Relaxed structures: TiN

A uniaxial stress strained TiN along [001]. Positive strain is tensile. The atoms and the rest of the lattice relaxed, so that the only stress is the imposed one.

TiN (Fm-3m), -0.8% uniaxial strain along [001], relaxed in PBEsol (VASP):
{"group": "I4/mmm", "cell": {"a": 2.978, "c": 4.173}, "sites": [["N", "2a", 0, 0, 0], ["Ti", "2b", 0, 0, 0.5]]}

TiN (Fm-3m), +0.8% uniaxial strain along [001], relaxed in PBEsol (VASP):
{"group": "I4/mmm", "cell": {"a": 2.971, "c": 4.24}, "sites": [["N", "2a", 0, 0, 0], ["Ti", "2b", 0, 0, 0.5]]}

TiN (Fm-3m), +1.6% uniaxial strain along [001], relaxed in PBEsol (VASP):
{"group": "I4/mmm", "cell": {"a": 2.967, "c": 4.274}, "sites": [["N", "2a", 0, 0, 0], ["Ti", "2b", 0, 0, 0.5]]}

TiN (Fm-3m), +1.6% uniaxial strain along [001], other dimensions held, relaxed in PBEsol (VASP):
{"group": "I4/mmm", "cell": {"a": 2.974, "c": 4.274}, "sites": [["N", "2a", 0, 0, 0], ["Ti", "2b", 0, 0, 0.5]]}
